Relaxed structures: GaAlNP

A uniaxial stress strained GaAlNP along [11-20]. Positive strain is tensile. Indices refer to the conventional cell of the ordered crystal (P3m1). The atoms and the rest of the lattice relaxed, so that the only stress is the imposed one.

GaAlNP (P3m1), relaxed in LDA (VASP):
{"group": "P3m1", "cell": {"a": 3.467, "c": 11.391}, "sites": [["Al", "1a", 0, 0, 0.0004], ["Al", "1b", "1/3", "2/3", 0.7926], ["Ga", "1a", 0, 0, 0.5018], ["Ga", "1b", "1/3", "2/3", 0.2121], ["N", "1a", 0, 0, 0.1645], ["N", "1b", "1/3", "2/3", 0.9579], ["P", "1a", 0, 0, 0.7037], ["P", "1b", "1/3", "2/3", 0.4171]]}

GaAlNP (P3m1), relaxed in SOGGA11 (VASP):
{"group": "P3m1", "cell": {"a": 3.485, "c": 11.515}, "sites": [["Al", "1a", 0, 0, 0.0004], ["Al", "1b", "1/3", "2/3", 0.795], ["Ga", "1a", 0, 0, 0.504], ["Ga", "1b", "1/3", "2/3", 0.2077], ["N", "1a", 0, 0, 0.1628], ["N", "1b", "1/3", "2/3", 0.9588], ["P", "1a", 0, 0, 0.7066], ["P", "1b", "1/3", "2/3", 0.4146]]}

GaAlNP (P3m1), relaxed in rSCAN (VASP):
{"group": "P3m1", "cell": {"a": 3.499, "c": 11.434}, "sites": [["Al", "1a", 0, 0, 0.0003], ["Al", "1b", "1/3", "2/3", 0.7923], ["Ga", "1a", 0, 0, 0.5015], ["Ga", "1b", "1/3", "2/3", 0.2119], ["N", "1a", 0, 0, 0.1637], ["N", "1b", "1/3", "2/3", 0.9572], ["P", "1a", 0, 0, 0.7053], ["P", "1b", "1/3", "2/3", 0.4178]]}

GaAlNP (P3m1), relaxed in optB88-vdW (CP2K):
{"group": "P3m1", "cell": {"a": 3.54, "c": 11.571}, "sites": [["Al", "1a", 0, 0, 0.9999], ["Al", "1b", "1/3", "2/3", 0.7913], ["Ga", "1a", 0, 0, 0.5031], ["Ga", "1b", "1/3", "2/3", 0.2124], ["N", "1a", 0, 0, 0.1625], ["N", "1b", "1/3", "2/3", 0.9556], ["P", "1a", 0, 0, 0.7068], ["P", "1b", "1/3", "2/3", 0.4184]]}

GaAlNP (P3m1), -0.75% uniaxial strain along [11-20], relaxed in r2SCAN (our DFT code):
{"group": "Cm", "cell": {"a": 6.081, "b": 3.475, "c": 11.468, "beta": 90.02}, "sites": [["Al", "2a", 0.0006, 0, 0.2078], ["Al", "2a", 0.3338, 0, 0.9995], ["Ga", "2a", 0.3331, 0, 0.4979], ["Ga", "2a", 0.4992, 0.5, 0.7877], ["N", "2a", 0.0002, 0, 0.0431], ["N", "2a", 0.3326, 0, 0.8363], ["P", "2a", 0.0016, 0, 0.5824], ["P", "2a", 0.3324, 0, 0.2953]]}

GaAlNP (P3m1), -0.75% uniaxial strain along [11-20], relaxed in PBEsol (our DFT code):
{"group": "Cm", "cell": {"a": 6.068, "b": 3.469, "c": 11.479, "beta": 90.02}, "sites": [["Al", "2a", 0.0009, 0, 0.2071], ["Al", "2a", 0.3337, 0, 0.9998], ["Ga", "2a", 0.3326, 0, 0.4977], ["Ga", "2a", 0.4993, 0.5, 0.7884], ["N", "2a", 0.0003, 0, 0.0421], ["N", "2a", 0.3325, 0, 0.836], ["P", "2a", 0.0015, 0, 0.5831], ["P", "2a", 0.3326, 0, 0.2958]]}

GaAlNP (P3m1), -0.75% uniaxial strain along [11-20], relaxed in SOGGA11 (VASP):
{"group": "Cm", "cell": {"a": 6.05, "b": 3.458, "c": 11.532, "beta": 90.22}, "sites": [["Al", "2a", 0.0025, 0, 0.2049], ["Al", "2a", 0.3331, 0, 0.9995], ["Ga", "2a", 0.3337, 0, 0.4957], ["Ga", "2a", 0.4963, 0.5, 0.7921], ["N", "2a", 0.0004, 0, 0.0413], ["N", "2a", 0.3299, 0, 0.8373], ["P", "2a", 0.0025, 0, 0.5856], ["P", "2a", 0.335, 0, 0.2936]]}

GaAlNP (P3m1), -0.75% uniaxial strain along [11-20], relaxed in HSE06 (our DFT code):
{"group": "Cm", "cell": {"a": 6.073, "b": 3.477, "c": 11.479, "beta": 90.02}, "sites": [["Al", "2a", 0.0006, 0, 0.2068], ["Al", "2a", 0.3337, 0, 0.9996], ["Ga", "2a", 0.3328, 0, 0.4977], ["Ga", "2a", 0.4994, 0.5, 0.7891], ["N", "2a", 0.0002, 0, 0.0426], ["N", "2a", 0.3327, 0, 0.8367], ["P", "2a", 0.0012, 0, 0.5832], ["P", "2a", 0.3327, 0, 0.2944]]}

GaAlNP (P3m1), -0.75% uniaxial strain along [11-20], relaxed in optB88-vdW (CP2K):
{"group": "Cm", "cell": {"a": 6.147, "b": 3.513, "c": 11.582, "beta": 90.0}, "sites": [["Al", "2a", 0.3337, 0, 0], ["Al", "2a", 0.4999, 0.5, 0.7914], ["Ga", "2a", 0.3338, 0, 0.5032], ["Ga", "2a", 0.4997, 0.5, 0.2124], ["N", "2a", 0.3327, 0, 0.1624], ["N", "2a", 0.4997, 0.5, 0.9556], ["P", "2a", 0.0022, 0, 0.4182], ["P", "2a", 0.3317, 0, 0.7067]]}

GaAlNP (P3m1), -1.5% uniaxial strain along [11-20], relaxed in r2SCAN (our DFT code):
{"group": "Cm", "cell": {"a": 6.092, "b": 3.449, "c": 11.483, "beta": 90.04}, "sites": [["Al", "2a", 0.0009, 0, 0.2077], ["Al", "2a", 0.3341, 0, 0.9994], ["Ga", "2a", 0.3332, 0, 0.4977], ["Ga", "2a", 0.4984, 0.5, 0.7875], ["N", "2a", 0.0003, 0, 0.0432], ["N", "2a", 0.3318, 0, 0.8364], ["P", "2a", 0.0032, 0, 0.5826], ["P", "2a", 0.3314, 0, 0.2955]]}

GaAlNP (P3m1), -1.5% uniaxial strain along [11-20], relaxed in PBEsol (our DFT code):
{"group": "Cm", "cell": {"a": 6.08, "b": 3.442, "c": 11.496, "beta": 90.04}, "sites": [["Al", "2a", 0.0013, 0, 0.207], ["Al", "2a", 0.3338, 0, 0.9997], ["Ga", "2a", 0.3329, 0, 0.4975], ["Ga", "2a", 0.4985, 0.5, 0.7882], ["N", "2a", 0.0005, 0, 0.0423], ["N", "2a", 0.3315, 0, 0.8361], ["P", "2a", 0.0032, 0, 0.5833], ["P", "2a", 0.3316, 0, 0.296]]}

GaAlNP (P3m1), -1.5% uniaxial strain along [11-20], relaxed in SOGGA11 (VASP):
{"group": "Cm", "cell": {"a": 6.073, "b": 3.432, "c": 11.533, "beta": 90.23}, "sites": [["Al", "2a", 0.0031, 0, 0.2049], ["Al", "2a", 0.3331, 0, 0.9994], ["Ga", "2a", 0.3334, 0, 0.4958], ["Ga", "2a", 0.4959, 0.5, 0.7918], ["N", "2a", 0.0008, 0, 0.0413], ["N", "2a", 0.3287, 0, 0.8374], ["P", "2a", 0.0044, 0, 0.5856], ["P", "2a", 0.3339, 0, 0.2937]]}

GaAlNP (P3m1), -1.5% uniaxial strain along [11-20], relaxed in rSCAN (VASP):
{"group": "Cm", "cell": {"a": 6.089, "b": 3.446, "c": 11.466, "beta": 90.08}, "sites": [["Al", "2a", 0.0017, 0, 0.2077], ["Al", "2a", 0.3343, 0, 0.9995], ["Ga", "2a", 0.3328, 0, 0.4981], ["Ga", "2a", 0.4976, 0.5, 0.7872], ["N", "2a", 0.0006, 0, 0.0432], ["N", "2a", 0.3312, 0, 0.8364], ["P", "2a", 0.0029, 0, 0.5825], ["P", "2a", 0.3322, 0, 0.2954]]}

GaAlNP (P3m1), -1.5% uniaxial strain along [11-20], relaxed in HSE06 (our DFT code):
{"group": "Cm", "cell": {"a": 6.087, "b": 3.451, "c": 11.493, "beta": 90.03}, "sites": [["Al", "2a", 0.0009, 0, 0.2068], ["Al", "2a", 0.334, 0, 0.9994], ["Ga", "2a", 0.3332, 0, 0.4975], ["Ga", "2a", 0.4986, 0.5, 0.7888], ["N", "2a", 0.0002, 0, 0.0427], ["N", "2a", 0.3319, 0, 0.8367], ["P", "2a", 0.003, 0, 0.5833], ["P", "2a", 0.3315, 0, 0.2948]]}

GaAlNP (P3m1), -1.5% uniaxial strain along [11-20], relaxed in optB88-vdW (CP2K):
{"group": "Cm", "cell": {"a": 6.159, "b": 3.487, "c": 11.598, "beta": 90.01}, "sites": [["Al", "2a", 0.3342, 0, 0.9999], ["Al", "2a", 0.4999, 0.5, 0.2084], ["Ga", "2a", 0.3337, 0, 0.4966], ["Ga", "2a", 0.4996, 0.5, 0.7875], ["N", "2a", 0.3322, 0, 0.8377], ["N", "2a", 0.4996, 0.5, 0.0445], ["P", "2a", 0.0036, 0, 0.582], ["P", "2a", 0.3305, 0, 0.2935]]}

GaAlNP (P3m1), -2.25% uniaxial strain along [11-20], relaxed in r2SCAN (our DFT code):
{"group": "Cm", "cell": {"a": 6.105, "b": 3.423, "c": 11.498, "beta": 90.06}, "sites": [["Al", "2a", 0.0013, 0, 0.2076], ["Al", "2a", 0.3344, 0, 0.9993], ["Ga", "2a", 0.3334, 0, 0.4975], ["Ga", "2a", 0.4977, 0.5, 0.7873], ["N", "2a", 0.0004, 0, 0.0433], ["N", "2a", 0.331, 0, 0.8365], ["P", "2a", 0.0048, 0, 0.5828], ["P", "2a", 0.3305, 0, 0.2958]]}

GaAlNP (P3m1), -2.25% uniaxial strain along [11-20], relaxed in PBEsol (our DFT code):
{"group": "Cm", "cell": {"a": 6.092, "b": 3.416, "c": 11.512, "beta": 90.06}, "sites": [["Al", "2a", 0.0018, 0, 0.2069], ["Al", "2a", 0.3339, 0, 0.9996], ["Ga", "2a", 0.3331, 0, 0.4972], ["Ga", "2a", 0.4977, 0.5, 0.788], ["N", "2a", 0.0007, 0, 0.0424], ["N", "2a", 0.3306, 0, 0.8362], ["P", "2a", 0.0049, 0, 0.5835], ["P", "2a", 0.3307, 0, 0.2962]]}

GaAlNP (P3m1), -2.25% uniaxial strain along [11-20], relaxed in LDA (VASP):
{"group": "Cm", "cell": {"a": 6.045, "b": 3.389, "c": 11.443, "beta": 90.06}, "sites": [["Al", "2a", 0.0019, 0, 0.207], ["Al", "2a", 0.3337, 0, 0.9993], ["Ga", "2a", 0.333, 0, 0.4974], ["Ga", "2a", 0.4977, 0.5, 0.7876], ["N", "2a", 0.0008, 0, 0.0424], ["N", "2a", 0.3305, 0, 0.8358], ["P", "2a", 0.0048, 0, 0.5836], ["P", "2a", 0.3309, 0, 0.2969]]}

GaAlNP (P3m1), -2.25% uniaxial strain along [11-20], relaxed in SOGGA11 (VASP):
{"group": "Cm", "cell": {"a": 6.093, "b": 3.406, "c": 11.551, "beta": 90.23}, "sites": [["Al", "2a", 0.0036, 0, 0.2048], ["Al", "2a", 0.3333, 0, 0.9993], ["Ga", "2a", 0.3329, 0, 0.4956], ["Ga", "2a", 0.4958, 0.5, 0.7917], ["N", "2a", 0.0012, 0, 0.0414], ["N", "2a", 0.3279, 0, 0.8375], ["P", "2a", 0.0061, 0, 0.5858], ["P", "2a", 0.3326, 0, 0.2939]]}

GaAlNP (P3m1), -2.25% uniaxial strain along [11-20], relaxed in rSCAN (VASP):
{"group": "Cm", "cell": {"a": 6.101, "b": 3.42, "c": 11.481, "beta": 90.13}, "sites": [["Al", "2a", 0.0029, 0, 0.2076], ["Al", "2a", 0.3348, 0, 0.9994], ["Ga", "2a", 0.3327, 0, 0.4978], ["Ga", "2a", 0.4956, 0.5, 0.787], ["N", "2a", 0.001, 0, 0.0433], ["N", "2a", 0.3298, 0, 0.8365], ["P", "2a", 0.0044, 0, 0.5827], ["P", "2a", 0.3322, 0, 0.2956]]}

GaAlNP (P3m1), -2.25% uniaxial strain along [11-20], relaxed in HSE06 (our DFT code):
{"group": "Cm", "cell": {"a": 6.099, "b": 3.425, "c": 11.518, "beta": 90.05}, "sites": [["Al", "2a", 0.0013, 0, 0.2065], ["Al", "2a", 0.3343, 0, 0.9993], ["Ga", "2a", 0.333, 0, 0.4971], ["Ga", "2a", 0.498, 0.5, 0.7889], ["N", "2a", 0.0004, 0, 0.0428], ["N", "2a", 0.3312, 0, 0.8368], ["P", "2a", 0.0046, 0, 0.5836], ["P", "2a", 0.3306, 0, 0.295]]}

GaAlNP (P3m1), -2.25% uniaxial strain along [11-20], relaxed in optB88-vdW (CP2K):
{"group": "Cm", "cell": {"a": 6.172, "b": 3.46, "c": 11.619, "beta": 90.01}, "sites": [["Al", "2a", 0.0001, 0, 0.2081], ["Al", "2a", 0.3346, 0, 0.9998], ["Ga", "2a", 0.3337, 0, 0.4962], ["Ga", "2a", 0.4995, 0.5, 0.7875], ["N", "2a", 0.3317, 0, 0.8378], ["N", "2a", 0.4994, 0.5, 0.0446], ["P", "2a", 0.0052, 0, 0.5823], ["P", "2a", 0.3292, 0, 0.2937]]}

GaAlNP (P3m1), -2.25% uniaxial strain along [11-20], other dimensions held, relaxed in r2SCAN (our DFT code):
{"group": "Cm", "cell": {"a": 6.065, "b": 3.423, "c": 11.455, "beta": 90.0}, "sites": [["Al", "2a", 0.001, 0, 0.2075], ["Al", "2a", 0.3339, 0, 0.9994], ["Ga", "2a", 0.3334, 0, 0.4975], ["Ga", "2a", 0.4984, 0.5, 0.7875], ["N", "2a", 0.0005, 0, 0.043], ["N", "2a", 0.3314, 0, 0.8363], ["P", "2a", 0.0038, 0, 0.583], ["P", "2a", 0.331, 0, 0.2959]]}

GaAlNP (P3m1), -2.25% uniaxial strain along [11-20], other dimensions held, relaxed in PBEsol (our DFT code):
{"group": "Cm", "cell": {"a": 6.053, "b": 3.416, "c": 11.455, "beta": 90.0}, "sites": [["Al", "2a", 0.0014, 0, 0.2068], ["Al", "2a", 0.3336, 0, 0.9997], ["Ga", "2a", 0.3332, 0, 0.4973], ["Ga", "2a", 0.4984, 0.5, 0.7882], ["N", "2a", 0.0006, 0, 0.042], ["N", "2a", 0.3311, 0, 0.8359], ["P", "2a", 0.004, 0, 0.5837], ["P", "2a", 0.3311, 0, 0.2963]]}

GaAlNP (P3m1), -2.25% uniaxial strain along [11-20], other dimensions held, relaxed in SOGGA11 (VASP):
{"group": "Cm", "cell": {"a": 6.035, "b": 3.406, "c": 11.516, "beta": 90.0}, "sites": [["Al", "2a", 0.0022, 0, 0.2045], ["Al", "2a", 0.333, 0, 0.9994], ["Ga", "2a", 0.3347, 0, 0.4954], ["Ga", "2a", 0.4966, 0.5, 0.7918], ["N", "2a", 0.0008, 0, 0.0412], ["N", "2a", 0.3288, 0, 0.8374], ["P", "2a", 0.0051, 0, 0.5862], ["P", "2a", 0.3322, 0, 0.2941]]}

GaAlNP (P3m1), -2.25% uniaxial strain along [11-20], other dimensions held, relaxed in rSCAN (VASP):
{"group": "Cm", "cell": {"a": 6.059, "b": 3.42, "c": 11.436, "beta": 90.0}, "sites": [["Al", "2a", 0.0008, 0, 0.2073], ["Al", "2a", 0.3342, 0, 0.9996], ["Ga", "2a", 0.3321, 0, 0.4977], ["Ga", "2a", 0.5, 0.5, 0.7877], ["N", "2a", 0.0006, 0, 0.0428], ["N", "2a", 0.3323, 0, 0.8365], ["P", "2a", 0.0026, 0, 0.583], ["P", "2a", 0.3307, 0, 0.2955]]}

GaAlNP (P3m1), -2.25% uniaxial strain along [11-20], other dimensions held, relaxed in HSE06 (our DFT code):
{"group": "Cm", "cell": {"a": 6.069, "b": 3.425, "c": 11.434, "beta": 90.0}, "sites": [["Al", "2a", 0.001, 0, 0.2066], ["Al", "2a", 0.3338, 0, 0.9995], ["Ga", "2a", 0.3336, 0, 0.4974], ["Ga", "2a", 0.4984, 0.5, 0.789], ["N", "2a", 0.0003, 0, 0.0423], ["N", "2a", 0.3313, 0, 0.8365], ["P", "2a", 0.0041, 0, 0.5837], ["P", "2a", 0.3308, 0, 0.295]]}

GaAlNP (P3m1), -2.25% uniaxial strain along [11-20], other dimensions held, relaxed in optB88-vdW (CP2K):
{"group": "Cm", "cell": {"a": 6.131, "b": 3.46, "c": 11.571, "beta": 90.0}, "sites": [["Al", "2a", 0.0001, 0, 0.2081], ["Al", "2a", 0.334, 0, 0.9999], ["Ga", "2a", 0.3337, 0, 0.4963], ["Ga", "2a", 0.4996, 0.5, 0.7876], ["N", "2a", 0.3318, 0, 0.8376], ["N", "2a", 0.4997, 0.5, 0.0443], ["P", "2a", 0.0042, 0, 0.5825], ["P", "2a", 0.3301, 0, 0.2938]]}
